Crystal record: CsRbMnHgF6 (P4/nmm)

CsRbMnHgF6 was modelled from Rb2MoHgF6 (Fm-3m) by replacing Mo by Mn, then replacing 50% of the Rb by Cs in an ordered pattern, then rearranging the Cs and Rb atoms into a pattern of space group P4/nmm.

We optimised the atoms and lattice with plane-wave PBEsol in VASP, keeping the symmetry. We then ran the hybrid HSEsol (VASP) on the result.

Computing times, on virtual CPUs of a shared server
Method | k-points | One run
PBEsol (VASP) | 3×3×2 | not given
r2SCAN (Quantum ESPRESSO) | 3×3×2 | 14 min on 16 CPUs
HSEsol (VASP) | 2×2×1 | not given
One run is the wall time to compute the 20-atom cell from scratch, at fixed geometry with those k-points, plus any analysis of its bands, orbitals and charges, which differs between methods.

The HSEsol k-mesh misses a band edge, which was reached by a step of 0.22 eV along the PBEsol bands. Spin-orbit coupling is left out of the properties listed below, though the crystal holds Hg. The formation energy's elemental references include antiferromagnetic fcc Mn. The spins were started parallel, and another order may lie lower.

The crystal is tetragonal (P4/nmm). Its primitive cell in extended XYZ format, in Å:
20
Lattice="4.5532 0 4.5532 4.5532 0 -4.5532 0 9.3391 0" pbc="T T T"
F 6.379 4.332 0
F 1.826 0.338 0
F 4.553 4.332 1.826
F 4.553 0.338 -2.727
F 2.727 4.332 0
F 7.281 0.338 0
F 0 2.154 0
F 4.553 6.167 0
F 0 7.841 0
F 4.553 2.515 0
F 4.553 4.332 -1.826
F 4.553 0.338 2.727
Cs 2.277 7.004 2.277
Cs 2.277 7.004 -2.277
Rb 2.277 2.335 -2.277
Rb 2.277 2.335 2.277
Mn 0 0.334 0
Mn 4.553 4.336 0
Hg 0 4.966 0
Hg 4.553 9.043 0

At 0 K, the machine-learned potential MACE-MPA-0+D3(BJ) finds it unstable, with imaginary vibration at the zone centre (down to 50i cm⁻¹).

Method | Band gap (eV) | Formation energy (eV/atom) | Spin moment per atom (μB) | Volume per atom (Å³)
PBEsol | 1.41 | −2.366 | 0.30 | 19.36
HSEsol | 1.83 | n/a | 0.30 | n/a

In PBEsol the conduction edge is mainly Mn d and F p. Local-orbital PBE+U in the program SIESTA disagrees on the spin moment per atom, giving 0.50 μB.